Relaxed structures: Au2Ag7Sn3

In Au2Ag7Sn3, a fraction x of the Sn atoms was replaced by In. Every composition used one cell of 12 atoms with 3 of these sites, and the atoms and the lattice relaxed.

Au2Ag7Sn3 (Amm2), relaxed in PBEsol (VASP):
{"group": "Amm2", "cell": {"a": 9.385, "b": 3.022, "c": 15.91}, "sites": [["Ag", "2b", 0.5, 0, 0.0017], ["Ag", "2b", 0.5, 0, 0.333], ["Ag", "2b", 0.5, 0, 0.6671], ["Ag", "4c", 0.2629, 0, 0.1104], ["Ag", "4c", 0.264, 0, 0.4445], ["Au", "4c", 0.2609, 0, 0.777], ["Sn", "2a", 0, 0, 0.0001], ["Sn", "2a", 0, 0, 0.3333], ["Sn", "2a", 0, 0, 0.6675]]}

Au2Ag7Sn3 (Amm2), relaxed in PBE (SIESTA):
{"group": "Amm2", "cell": {"a": 9.71, "b": 3.099, "c": 16.229}, "sites": [["Ag", "2b", 0.5, 0, 0.0014], ["Ag", "2b", 0.5, 0, 0.3325], ["Ag", "2b", 0.5, 0, 0.6669], ["Ag", "4c", 0.263, 0, 0.1108], ["Ag", "4c", 0.2643, 0, 0.4445], ["Au", "4c", 0.261, 0, 0.777], ["Sn", "2a", 0, 0, 0.0002], ["Sn", "2a", 0, 0, 0.3334], ["Sn", "2a", 0, 0, 0.6676]]}

Au2Ag7InSn2 (Amm2), relaxed in PBE (SIESTA):
{"group": "Amm2", "cell": {"a": 9.7, "b": 3.102, "c": 16.059}, "sites": [["Ag", "2b", 0.5, 0, 0.3329], ["Ag", "2b", 0.5, 0, 0.666], ["Ag", "2b", 0.5, 0, 0.9998], ["Ag", "4c", 0.261, 0, 0.4456], ["Ag", "4c", 0.2619, 0, 0.1107], ["Au", "4c", 0.2609, 0, 0.7776], ["In", "2a", 0, 0, 0.0001], ["Sn", "2a", 0, 0, 0.3336], ["Sn", "2a", 0, 0, 0.6666]]}

Au2Ag7In2Sn (Amm2), relaxed in PBE (SIESTA):
{"group": "Amm2", "cell": {"a": 9.661, "b": 3.115, "c": 15.874}, "sites": [["Ag", "2b", 0.5, 0, 0.3318], ["Ag", "2b", 0.5, 0, 0.6647], ["Ag", "2b", 0.5, 0, 0.9994], ["Ag", "4c", 0.2586, 0, 0.1118], ["Ag", "4c", 0.2604, 0, 0.446], ["Au", "4c", 0.2594, 0, 0.7775], ["In", "2a", 0, 0, 0.0008], ["In", "2a", 0, 0, 0.6662], ["Sn", "2a", 0, 0, 0.3332]]}

Au2Ag7In3 (Amm2), relaxed in PBE (SIESTA):
{"group": "Amm2", "cell": {"a": 9.627, "b": 3.054, "c": 16.052}, "sites": [["Ag", "2b", 0.5, 0, 0.0013], ["Ag", "2b", 0.5, 0, 0.3331], ["Ag", "2b", 0.5, 0, 0.6677], ["Ag", "4c", 0.2585, 0, 0.1106], ["Ag", "4c", 0.2591, 0, 0.4445], ["Au", "4c", 0.2552, 0, 0.777], ["In", "2a", 0, 0, 0.0001], ["In", "2a", 0, 0, 0.3337], ["In", "2a", 0, 0, 0.6667]]}
